Relaxed structures: Sc3Si

One point defect at a time was put into Sc3Si: Sc vacancy (12-fold site); Sc vacancy (3-fold site). The perfect cell has 32 atoms. Its lattice was held, and the atoms relaxed.

A neutral Sc vacancy (12-fold site) in Sc3Si (Pnma), 32-atom cell, relaxed in r2SCAN:
31
Lattice="-7.2033 0 -5.7286 7.2033 0 -5.7286 0 -8.4832 -5.7286" pbc="T T T"
Si -0.826 -6.362 -13.883
Sc 1.292 -8.042 -13.319
Sc 1.292 -4.683 -13.319
Sc -2.354 -8.089 -12.419
Sc 4.84 -8.055 -12.419
Sc -2.354 -4.636 -12.419
Sc -0.204 -2.162 -12.119
Si -4.409 -6.362 -11.847
Si 2.789 -6.362 -11.748
Sc 0.254 -6.362 -10.789
Sc 2.41 -3.809 -10.494
Sc -1.186 -0.353 -9.598
Sc -1.265 -3.758 -9.485
Sc -3.385 -6.362 -9.289
Sc 3.712 -6.362 -9.085
Si 0.836 -2.082 -8.996
Si -0.917 -6.362 -8.341
Sc -3.875 -2.124 -7.913
Sc 3.328 -2.117 -7.913
Sc 1.149 -8.037 -7.626
Sc 1.149 -4.688 -7.626
Sc -2.363 -4.67 -6.69
Sc -0.204 -2.079 -6.391
Si -2.725 -2.144 -5.366
Si 4.479 -2.098 -5.366
Sc 2.358 -3.795 -4.881
Sc -4.845 -0.447 -4.881
Sc 2.41 -0.432 -4.765
Sc -1.186 -3.888 -3.87
Sc -1.265 -0.484 -3.756
Si 0.836 -2.159 -3.267

A neutral Sc vacancy (12-fold site) in Sc3Si (Pnma), 32-atom cell, relaxed in PBEsol:
31
Lattice="-7.1648 0 -5.6277 7.1648 0 -5.6277 0 -8.3812 -5.6277" pbc="T T T"
Si -0.805 -6.286 -13.602
Sc 1.279 -7.977 -13.087
Sc 1.279 -4.595 -13.087
Sc -2.33 -8.013 -12.2
Sc 4.847 -7.953 -12.187
Sc -2.33 -4.559 -12.2
Sc -0.224 -2.132 -11.887
Si -4.344 -6.286 -11.625
Si 2.788 -6.286 -11.583
Sc 0.26 -6.286 -10.644
Sc 2.371 -3.783 -10.306
Sc -1.136 -0.304 -9.447
Sc -1.272 -3.716 -9.307
Sc -3.422 -6.286 -9.046
Sc 3.725 -6.286 -8.924
Si 0.821 -2.076 -8.826
Si -0.923 -6.286 -8.24
Sc -3.835 -2.095 -7.815
Sc 3.33 -2.095 -7.815
Sc 1.146 -7.937 -7.504
Sc 1.146 -4.635 -7.504
Sc -2.318 -4.619 -6.56
Sc -0.224 -2.059 -6.259
Si -2.736 -2.136 -5.252
Si 4.429 -2.054 -5.252
Sc 2.316 -3.748 -4.796
Sc -4.848 -0.442 -4.796
Sc 2.371 -0.407 -4.678
Sc -1.136 -3.887 -3.819
Sc -1.272 -0.475 -3.68
Si 0.821 -2.114 -3.199

A neutral Sc vacancy (3-fold site) in Sc3Si (Pnma), 32-atom cell, relaxed in r2SCAN:
31
Lattice="-7.2033 0 -5.7286 7.2033 0 -5.7286 0 -8.4832 -5.7286" pbc="T T T"
Si -0.848 -6.417 -13.912
Sc 1.225 -4.702 -13.449
Sc -2.354 -4.721 -12.393
Sc -2.444 -7.999 -12.259
Sc 4.994 -7.961 -12.258
Sc -0.209 -2.112 -12.157
Si 2.765 -6.39 -11.926
Si -4.532 -6.341 -11.677
Sc 0.209 -6.41 -10.882
Sc 2.352 -3.852 -10.566
Sc -1.263 -3.803 -9.532
Sc 3.888 -6.464 -9.374
Sc -1.179 -0.491 -9.368
Sc -3.375 -6.39 -9.159
Si 0.891 -2.228 -8.943
Si -0.82 -6.315 -8.231
Sc 3.426 -2.093 -7.96
Sc -3.841 -2.046 -7.922
Sc 1.291 -8.006 -7.716
Sc 1.303 -4.671 -7.655
Sc -2.379 -4.654 -6.676
Sc -0.248 -2.101 -6.373
Si 4.476 -2.061 -5.358
Si -2.776 -2.117 -5.315
Sc 0.12 -6.257 -5.099
Sc 2.267 -0.469 -5.025
Sc 2.404 -3.763 -4.799
Sc -4.918 -0.477 -4.795
Sc -1.278 -3.808 -3.769
Sc -1.263 -0.455 -3.722
Si 0.859 -2.114 -3.28

A neutral Sc vacancy (3-fold site) in Sc3Si (Pnma), 32-atom cell, relaxed in PBEsol:
31
Lattice="-7.1648 0 -5.6277 7.1648 0 -5.6277 0 -8.3812 -5.6277" pbc="T T T"
Si -0.828 -6.329 -13.683
Sc 1.243 -4.642 -13.247
Sc -2.325 -4.655 -12.159
Sc -2.395 -7.902 -12.03
Sc 4.965 -7.882 -12.032
Sc -0.206 -2.088 -11.911
Si 2.767 -6.304 -11.709
Si -4.479 -6.276 -11.502
Sc 0.214 -6.314 -10.692
Sc 2.329 -3.802 -10.394
Sc -1.263 -3.764 -9.348
Sc 3.839 -6.397 -9.159
Sc -1.143 -0.476 -9.186
Sc -3.357 -6.313 -8.984
Si 0.878 -2.21 -8.775
Si -0.806 -6.248 -8.077
Sc 3.404 -2.071 -7.818
Sc -3.806 -2.022 -7.838
Sc 1.285 -7.928 -7.594
Sc 1.311 -4.622 -7.537
Sc -2.362 -4.587 -6.555
Sc -0.259 -2.108 -6.238
Si -2.793 -2.071 -5.229
Si 4.441 -2.031 -5.237
Sc 0.136 -6.181 -5.035
Sc 2.211 -0.469 -5.01
Sc 2.389 -3.73 -4.731
Sc -4.918 -0.425 -4.664
Sc -1.3 -3.766 -3.69
Sc -1.265 -0.444 -3.646
Si 0.839 -2.094 -3.228
